Computed properties of Hf6TaNbC8 (C2/m)

The starting structure is that of Zr3NbC4 (R-3m), with Zr replaced by Hf and half of the Nb replaced by Ta in one ordered arrangement.

r2SCAN: meta-GGA DFT (VASP), gave the structure
PBEsol: plane-wave DFT (GPAW), relaxed for itself
SevenNet-0: machine-learned potential, relaxed for itself

Computing times, on virtual CPUs of a shared Intel Xeon server
Method | k-points | One run
r2SCAN (VASP) | 10×6×10 | not given
r2SCAN (GPAW) | 10×6×10 | 42 min on 8 CPUs
PBEsol (GPAW) | 10×6×10 | 13 min on 8 CPUs
LAK (VASP) | 10×6×10 | not given
SevenNet-0 | n/a | under 1 s on 1 CPU
One run is the wall time to compute the 16-atom cell from scratch, at fixed geometry with those k-points, plus any analysis of its bands, orbitals and charges, which differs between methods.

The formation energy's elemental references include diamond-cubic C. The density of states is a broadened average over interpolated bands, and can be 20% or more from the value at the Fermi level itself. The k-mesh alone can make changes of about 3% in the density of states, so its trend here is hardly resolved.

Monoclinic, C2/m (No. 12), with a = 21.304 Å, b = 3.245 Å, c = 5.619 Å, β = 95.0°
C 4i (0.0595, 0, 0.185), 4i (0.6866, 0, 0.063), 4i (0.4402, 0, 0.312), 4i (0.1864, 0, 0.562)
Nb 2c (0, 0, 1/2)
Hf 4i (0.1240, 0, 0.875), 4i (0.2499, 0, 0.250), 4i (0.6239, 0, 0.375)
Ta 2b (0, 1/2, 0)

Property | r2SCAN | PBEsol | SevenNet-0
Formation energy (eV/atom) | −1.086 | −0.930 | −0.921
Volume per atom (Å³) | 12.09 | 11.93 | 12.23
Bulk modulus (GPa) | n/a | n/a | 265
Density of states within 0.4 eV of E_F (states/eV per atom) | 0.20 | 0.22 | n/a

It has no band gap in r2SCAN, and the states at the Fermi level are mainly Hf d, C p and Nb d.

At 0 K, SevenNet-0 finds no imaginary vibration in a supercell of 32 atoms.